Relaxed structures: TiTa3Co8

One point defect at a time was put into TiTa3Co8: Ta vacancy (next to 12 Co and 4 Ta); Ti-on-Ta antisite (next to 12 Co and 4 Ta). The perfect cell has 24 atoms. Its lattice was held, and the atoms relaxed.

A neutral Ta vacancy (next to 12 Co and 4 Ta) in TiTa3Co8 (P-4m2), 24-atom cell, spin-polarized, relaxed in r2SCAN:
{"group": "I-42m", "cell": {"a": 6.735, "c": 13.451}, "sites": [["Co", "8i", 0.124, 0.124, 0.3143], ["Co", "8i", 0.1273, 0.1273, 0.8092], ["Co", "16j", 0.1236, 0.3739, 0.9368], ["Ta", "2b", 0, 0, 0.5], ["Ta", "8i", 0.2294, 0.2294, 0.1159], ["Ti", "4d", 0, 0.5, 0.25]]}

A neutral Ta vacancy (next to 12 Co and 4 Ta) in TiTa3Co8 (P-4m2), 24-atom cell, spin-polarized, relaxed in PBEsol:
{"group": "I-42m", "cell": {"a": 6.622, "c": 13.247}, "sites": [["Co", "8i", 0.1228, 0.1228, 0.3138], ["Co", "8i", 0.1299, 0.1299, 0.8087], ["Co", "16j", 0.1225, 0.3719, 0.436], ["Ta", "2b", 0, 0, 0.5], ["Ta", "8i", 0.2267, 0.2267, 0.1161], ["Ti", "4d", 0, 0.5, 0.25]]}

A neutral Ti-on-Ta antisite (next to 12 Co and 4 Ta) in TiTa3Co8 (P-4m2), 24-atom cell, spin-polarized, relaxed in r2SCAN:
{"group": "I-42m", "cell": {"a": 6.735, "c": 13.451}, "sites": [["Co", "8i", 0.1245, 0.1245, 0.8124], ["Co", "8i", 0.1261, 0.1261, 0.3115], ["Co", "16j", 0.1232, 0.3739, 0.937], ["Ta", "2b", 0, 0, 0.5], ["Ta", "8i", 0.2486, 0.2486, 0.6246], ["Ti", "2a", 0, 0, 0], ["Ti", "4d", 0, 0.5, 0.25]]}

A neutral Ti-on-Ta antisite (next to 12 Co and 4 Ta) in TiTa3Co8 (P-4m2), 24-atom cell, spin-polarized, relaxed in PBEsol:
{"group": "I-42m", "cell": {"a": 6.622, "c": 13.247}, "sites": [["Co", "8i", 0.1251, 0.1251, 0.3131], ["Co", "8i", 0.1256, 0.1256, 0.8122], ["Co", "16j", 0.125, 0.3745, 0.9373], ["Ta", "2b", 0, 0, 0.5], ["Ta", "8i", 0.247, 0.247, 0.1262], ["Ti", "2a", 0, 0, 0], ["Ti", "4d", 0, 0.5, 0.25]]}
